Relaxed structures: Ni2AuCuIn2

In Ni2AuCuIn2, every Au atom was replaced by Pd, Ag or Sn. Each began in the structure of Ni2AuCuIn2, and the atoms and the lattice relaxed within its symmetry.

Ni2AuCuIn2 (P-6m2), unstable to distortion according to a learned potential, relaxed in PBEsol (our DFT code):
{"group": "P-6m2", "cell": {"a": 4.423, "c": 5.424}, "sites": [["Au", "1c", "1/3", "2/3", 0], ["Cu", "1f", "2/3", "1/3", 0.5], ["In", "1d", "1/3", "2/3", 0.5], ["In", "1e", "2/3", "1/3", 0], ["Ni", "2g", 0, 0, 0.2632]]}

Ni2AuCuIn2 (P-6m2), unstable to distortion according to a learned potential, relaxed in LDA (VASP):
{"group": "P-6m2", "cell": {"a": 4.383, "c": 5.371}, "sites": [["Au", "1c", "1/3", "2/3", 0], ["Cu", "1f", "2/3", "1/3", 0.5], ["In", "1d", "1/3", "2/3", 0.5], ["In", "1e", "2/3", "1/3", 0], ["Ni", "2g", 0, 0, 0.2635]]}

Ni2AuCuIn2 (P-6m2), unstable to distortion according to a learned potential, relaxed in r2SCAN+rVV10 (our DFT code):
{"group": "P-6m2", "cell": {"a": 4.426, "c": 5.43}, "sites": [["Au", "1c", "1/3", "2/3", 0], ["Cu", "1f", "2/3", "1/3", 0.5], ["In", "1d", "1/3", "2/3", 0.5], ["In", "1e", "2/3", "1/3", 0], ["Ni", "2g", 0, 0, 0.264]]}

Ni2AuCuIn2 (P-6m2), unstable to distortion according to a learned potential, relaxed in HSE06 (our DFT code):
{"group": "P-6m2", "cell": {"a": 4.45, "c": 5.492}, "sites": [["Au", "1c", "1/3", "2/3", 0], ["Cu", "1f", "2/3", "1/3", 0.5], ["In", "1d", "1/3", "2/3", 0.5], ["In", "1e", "2/3", "1/3", 0], ["Ni", "2g", 0, 0, 0.2623]]}

Ni2PdCuIn2 (P-6m2), unstable to distortion according to a learned potential, relaxed in PBEsol (our DFT code):
{"group": "P-6m2", "cell": {"a": 4.368, "c": 5.329}, "sites": [["Cu", "1f", "2/3", "1/3", 0.5], ["In", "1d", "1/3", "2/3", 0.5], ["In", "1e", "2/3", "1/3", 0], ["Ni", "2g", 0, 0, 0.2589], ["Pd", "1c", "1/3", "2/3", 0]]}

Ni2PdCuIn2 (P-6m2), unstable to distortion according to a learned potential, relaxed in LDA (VASP):
{"group": "P-6m2", "cell": {"a": 4.327, "c": 5.277}, "sites": [["Cu", "1f", "2/3", "1/3", 0.5], ["In", "1d", "1/3", "2/3", 0.5], ["In", "1e", "2/3", "1/3", 0], ["Ni", "2g", 0, 0, 0.259], ["Pd", "1c", "1/3", "2/3", 0]]}

Ni2PdCuIn2 (P-6m2), unstable to distortion according to a learned potential, relaxed in r2SCAN+rVV10 (our DFT code):
{"group": "P-6m2", "cell": {"a": 4.37, "c": 5.333}, "sites": [["Cu", "1f", "2/3", "1/3", 0.5], ["In", "1d", "1/3", "2/3", 0.5], ["In", "1e", "2/3", "1/3", 0], ["Ni", "2g", 0, 0, 0.2597], ["Pd", "1c", "1/3", "2/3", 0]]}

Ni2PdCuIn2 (P-6m2), unstable to distortion according to a learned potential, relaxed in HSE06 (our DFT code):
{"group": "P-6m2", "cell": {"a": 4.395, "c": 5.388}, "sites": [["Cu", "1f", "2/3", "1/3", 0.5], ["In", "1d", "1/3", "2/3", 0.5], ["In", "1e", "2/3", "1/3", 0], ["Ni", "2g", 0, 0, 0.2593], ["Pd", "1c", "1/3", "2/3", 0]]}

Ni2AgCuIn2 (P-6m2), unstable to distortion according to a learned potential, relaxed in PBEsol (our DFT code):
{"group": "P-6m2", "cell": {"a": 4.404, "c": 5.39}, "sites": [["Ag", "1c", "1/3", "2/3", 0], ["Cu", "1f", "2/3", "1/3", 0.5], ["In", "1d", "1/3", "2/3", 0.5], ["In", "1e", "2/3", "1/3", 0], ["Ni", "2g", 0, 0, 0.2605]]}

Ni2AgCuIn2 (P-6m2), unstable to distortion according to a learned potential, relaxed in LDA (VASP):
{"group": "P-6m2", "cell": {"a": 4.359, "c": 5.333}, "sites": [["Ag", "1c", "1/3", "2/3", 0], ["Cu", "1f", "2/3", "1/3", 0.5], ["In", "1d", "1/3", "2/3", 0.5], ["In", "1e", "2/3", "1/3", 0], ["Ni", "2g", 0, 0, 0.2603]]}

Ni2AgCuIn2 (P-6m2), unstable to distortion according to a learned potential, relaxed in r2SCAN+rVV10 (our DFT code):
{"group": "P-6m2", "cell": {"a": 4.407, "c": 5.395}, "sites": [["Ag", "1c", "1/3", "2/3", 0], ["Cu", "1f", "2/3", "1/3", 0.5], ["In", "1d", "1/3", "2/3", 0.5], ["In", "1e", "2/3", "1/3", 0], ["Ni", "2g", 0, 0, 0.2609]]}

Ni2AgCuIn2 (P-6m2), unstable to distortion according to a learned potential, relaxed in HSE06 (our DFT code):
{"group": "P-6m2", "cell": {"a": 4.438, "c": 5.467}, "sites": [["Ag", "1c", "1/3", "2/3", 0], ["Cu", "1f", "2/3", "1/3", 0.5], ["In", "1d", "1/3", "2/3", 0.5], ["In", "1e", "2/3", "1/3", 0], ["Ni", "2g", 0, 0, 0.2595]]}

Ni2SnCuIn2 (P-6m2), unstable to distortion according to a learned potential, relaxed in PBEsol (our DFT code):
{"group": "P-6m2", "cell": {"a": 4.566, "c": 5.604}, "sites": [["Cu", "1f", "2/3", "1/3", 0.5], ["In", "1d", "1/3", "2/3", 0.5], ["In", "1e", "2/3", "1/3", 0], ["Ni", "2g", 0, 0, 0.2669], ["Sn", "1c", "1/3", "2/3", 0]]}

Ni2SnCuIn2 (P-6m2), unstable to distortion according to a learned potential, relaxed in LDA (VASP):
{"group": "P-6m2", "cell": {"a": 4.516, "c": 5.561}, "sites": [["Cu", "1f", "2/3", "1/3", 0.5], ["In", "1d", "1/3", "2/3", 0.5], ["In", "1e", "2/3", "1/3", 0], ["Ni", "2g", 0, 0, 0.2686], ["Sn", "1c", "1/3", "2/3", 0]]}

Ni2SnCuIn2 (P-6m2), unstable to distortion according to a learned potential, relaxed in r2SCAN+rVV10 (our DFT code):
{"group": "P-6m2", "cell": {"a": 4.56, "c": 5.638}, "sites": [["Cu", "1f", "2/3", "1/3", 0.5], ["In", "1d", "1/3", "2/3", 0.5], ["In", "1e", "2/3", "1/3", 0], ["Ni", "2g", 0, 0, 0.2689], ["Sn", "1c", "1/3", "2/3", 0]]}

Ni2SnCuIn2 (P-6m2), unstable to distortion according to a learned potential, relaxed in HSE06 (our DFT code):
{"group": "P-6m2", "cell": {"a": 4.576, "c": 5.726}, "sites": [["Cu", "1f", "2/3", "1/3", 0.5], ["In", "1d", "1/3", "2/3", 0.5], ["In", "1e", "2/3", "1/3", 0], ["Ni", "2g", 0, 0, 0.2662], ["Sn", "1c", "1/3", "2/3", 0]]}
